Tetragonal Rb3NbTe4 from first principles

This crystal was derived from Rb3VSe4 (I-42m; itself made from K3VSe4 by substitution) by replacing V by Nb, then replacing Se by Te.

How was it computed?
The geometry is from PBE (GPAW, 450 eV cutoff) under symmetry constraints. Single-point runs followed with the hybrid HSE06@PBE (GPAW) and revTPSS (VASP). Values from the machine-learned potential MACE-MPA-0+D3(BJ) follow a separate relaxation.

Computing times, on virtual CPUs of a shared server
Method | k-points | One run
PBE (GPAW) | 5×5×5 | 3.5 min on 2 CPUs
revTPSS (VASP) | 5×5×5 | not given
HSE06@PBE (GPAW) | 3×3×3 | 4 min on 4 CPUs
MACE-MPA-0+D3(BJ) | n/a | under 1 s on 1 CPU
One run is the wall time to compute the 8-atom cell from scratch, at fixed geometry with those k-points, plus any analysis of its bands, orbitals and charges, which differs between methods.

A machine-learned potential finds that this structure, once disturbed, distorts and gains at least 74 meV per atom. Spin-orbit coupling is left out of the properties listed below, though the crystal holds Te.

What does the calculation predict?
Method | Band gap (eV) | Formation energy (eV/atom) | Volume per atom (Å³)
PBE | 1.51 | −0.730 | 57.34
HSE06@PBE | 2.44 | n/a | n/a
MACE-MPA-0+D3(BJ) | n/a | −0.584 | 52.57
revTPSS | 1.65 | n/a | n/a

In PBE the gap is direct; the valence edge is mainly Te p; the conduction edge is mainly Nb d.

What is known of its stability?
At 0 K, MACE-MPA-0+D3(BJ) finds a vibration that is very soft or unstable.

Where are the atoms?
The crystal is tetragonal (I-42m). Its primitive cell in fractional coordinates:
a, b, c = 9.268, 9.268, 9.268 Å; α, β, γ = 129.78°, 129.78°, 73.76°
Nb 0 0 0
Te 0.2943 0.9063 0
Te 0.9063 0.2943 0
Te 0.7057 0.7057 0.612
Te 0.0937 0.0937 0.388
Rb 0.5 0.5 0
Rb 0.75 0.25 0.5
Rb 0.25 0.75 0.5

Rb has 4 Te at 3.61 to 3.72 Å; Nb has 4 Te at 2.62 Å.